Relaxed structures: WTi2VO8

A uniaxial stress strained WTi2VO8 along [100]. Positive strain is tensile. Indices refer to the conventional cell of the ordered crystal (Pmmm). The atoms and the rest of the lattice relaxed, so that the only stress is the imposed one.

WTi2VO8 (Pmmm), -0.5% uniaxial strain along [100], spin-polarized, relaxed in PBE (VASP):
{"group": "Pmmm", "cell": {"a": 2.909, "b": 6.608, "c": 6.736}, "sites": [["O", "2m", 0, 0.1962, 0], ["O", "2n", 0, 0.2949, 0.5], ["O", "2s", 0.5, 0, 0.2968], ["O", "2t", 0.5, 0.5, 0.1987], ["Ti", "1b", 0.5, 0, 0], ["Ti", "1h", 0.5, 0.5, 0.5], ["V", "1e", 0, 0.5, 0], ["W", "1c", 0, 0, 0.5]]}

WTi2VO8 (Pmmm), -1% uniaxial strain along [100], spin-polarized, relaxed in PBE (VASP):
{"group": "Pmmm", "cell": {"a": 2.895, "b": 6.617, "c": 6.748}, "sites": [["O", "2m", 0, 0.1965, 0], ["O", "2n", 0, 0.2945, 0.5], ["O", "2s", 0.5, 0, 0.2962], ["O", "2t", 0.5, 0.5, 0.1987], ["Ti", "1b", 0.5, 0, 0], ["Ti", "1h", 0.5, 0.5, 0.5], ["V", "1e", 0, 0.5, 0], ["W", "1c", 0, 0, 0.5]]}

WTi2VO8 (Pmmm), -1.5% uniaxial strain along [100], spin-polarized, relaxed in PBE (VASP):
{"group": "Pmmm", "cell": {"a": 2.88, "b": 6.626, "c": 6.761}, "sites": [["O", "2m", 0, 0.1968, 0], ["O", "2n", 0, 0.2941, 0.5], ["O", "2s", 0.5, 0, 0.2955], ["O", "2t", 0.5, 0.5, 0.1987], ["Ti", "1b", 0.5, 0, 0], ["Ti", "1h", 0.5, 0.5, 0.5], ["V", "1e", 0, 0.5, 0], ["W", "1c", 0, 0, 0.5]]}

WTi2VO8 (Pmmm), -1.5% uniaxial strain along [100], other dimensions held, spin-polarized, relaxed in PBE (VASP):
{"group": "Pmmm", "cell": {"a": 2.88, "b": 6.598, "c": 6.724}, "sites": [["O", "2m", 0, 0.1972, 0], ["O", "2n", 0, 0.2945, 0.5], ["O", "2s", 0.5, 0, 0.2952], ["O", "2t", 0.5, 0.5, 0.1991], ["Ti", "1b", 0.5, 0, 0], ["Ti", "1h", 0.5, 0.5, 0.5], ["V", "1e", 0, 0.5, 0], ["W", "1c", 0, 0, 0.5]]}
